Magnetic moments of Ba5Mg4Eu4 (I4/m)

The starting structure is that of Ba9In4 (I4/m), with the Ba on one of its sites replaced by Eu, and In replaced by Mg.

VASP relaxed the atoms and the lattice in PBE+U, with PBE PAW potentials (Mg, Ba_sv_GW, Eu), a 520 eV cutoff, Gaussian smearing of 0.1 eV, U = 6 eV on Eu f and 5×5×5 k-points along the computed cell's own vectors. The spins are collinear and spin–orbit coupling is left out, so no moment has an orbital part. An atom's moment is the part within a sphere round it, so the atoms' moments needn't add up to the cell's. In a test, a search of spin orders like the one below ended with antiparallel spins for three in four known antiferromagnets, and with parallel ones for seven in eight ferromagnets.

Computing times, on virtual CPUs of a shared server
Method | k-points | Work | Runs | Total CPU time
PBE+U (VASP) | 5×5×5 | 1 cell of 13 atoms, relaxed | 11 | 97 h
A total includes any relaxation, mostly from another method's geometry, and further runs for band edges, spin states, other properties or references, whose cells and meshes can differ.

The PBE+U formation energy is against the pure elements, each relaxed by the same method, and has no fitted corrections. In a test on known compounds, such values lay typically 0.05 eV per atom from measured enthalpies, and over 0.18 in one case of ten. It doesn't show whether the crystal is stable against other compounds.

Net spin moment of the 13-atom cell: PBE+U gives 31.77 μB
Formation energy: PBE+U gives −0.004 eV/atom
Volume: PBE+U gives 46.60 Å³ per atom

In PBE+U the state given has parallel spins, and no gap or one of under 0.1 eV. Its spins started with sizes of 7 μB on Eu. The crystal was first relaxed from a start with parallel spins, and two other patterns of signs were then tried at that geometry. The first state is the one given. The nearest other had antiparallel spins that cancel, and lay 2 meV per atom of Eu above it. So small a difference leaves the true order open. The relaxation kept the symmetry of the atoms and their starting spins. Any distortions of under 0.02 Å were then averaged out.

The crystal is tetragonal (I4/m). Its 13-atom cell in fractional coordinates:
a, b, c = 10.619, 10.619, 10.619 Å; α, β, γ = 94.29°, 94.29°, 148.27°
Mg 0.2532 0.4273 0.6806
Mg 0.7468 0.5727 0.3194
Mg 0.4273 0.7468 0.1741
Mg 0.5727 0.2532 0.8259
Ba 0.5 0.5 0
Ba 0.1196 0.1953 0.3149
Ba 0.8804 0.8047 0.6851
Ba 0.1953 0.8804 0.0758
Ba 0.8047 0.1196 0.9242
Eu 0.3929 0.0901 0.483
Eu 0.6071 0.9099 0.517
Eu 0.0901 0.6071 0.6973
Eu 0.9099 0.3929 0.3027

Spin moments in μB, in the same order of atoms:
PBE+U: 0.01 0.01 0.01 0.01 0.01 0.04 0.04 0.04 0.04 6.84 6.84 6.84 6.84